Relaxed structures: Ge4H

The hydrogen that caps both faces of a (111) film of Ge was replaced by F, Cl or Br. The film has 10 atoms in its cell. They relaxed, at the in-plane lattice that an earlier step gave it.

A sheet of Ge4H, relaxed in PBEsol (GPAW):
10
Lattice="4.021 0 0 -2.0105 3.4823 0 0 0 26.7927" pbc="T T F"
H 0 0 6.55
Ge 0 0 8.117
Ge 2.011 1.161 8.898
Ge 2.011 1.161 11.349
Ge 0 2.322 12.168
Ge 0 2.322 14.625
Ge 0 0 15.443
Ge 0 0 17.895
Ge 2.011 1.161 18.676
H 2.011 1.161 20.243

A sheet of Ge4H, with F for the outermost H, relaxed in PBEsol (GPAW):
10
Lattice="4.021 0 0 -2.0105 3.4823 0 0 0 26.9781" pbc="T T F"
F 0 0 6.47
Ge 0 0 8.23
Ge 2.011 1.161 8.976
Ge 2.011 1.161 11.438
Ge 0 2.322 12.261
Ge 0 2.322 14.717
Ge 0 0 15.54
Ge 0 0 18.002
Ge 2.011 1.161 18.748
F 2.011 1.161 20.508

A sheet of Ge4H, with Cl for the outermost H, relaxed in PBEsol (GPAW):
10
Lattice="4.021 0 0 -2.0105 3.4823 0 0 0 27.8781" pbc="T T F"
Cl 0 0 6.482
Ge 0 0 8.647
Ge 2.011 1.161 9.426
Ge 2.011 1.161 11.888
Ge 0 2.322 12.71
Ge 0 2.322 15.168
Ge 0 0 15.99
Ge 0 0 18.452
Ge 2.011 1.161 19.231
Cl 2.011 1.161 21.396

A sheet of Ge4H, with Br for the outermost H, relaxed in PBEsol (GPAW):
10
Lattice="4.021 0 0 -2.0105 3.4823 0 0 0 28.2381" pbc="T T F"
Br 0 0 6.5
Ge 0 0 8.819
Ge 2.011 1.161 9.603
Ge 2.011 1.161 12.067
Ge 0 2.322 12.89
Ge 0 2.322 15.348
Ge 0 0 16.171
Ge 0 0 18.635
Ge 2.011 1.161 19.419
Br 2.011 1.161 21.738
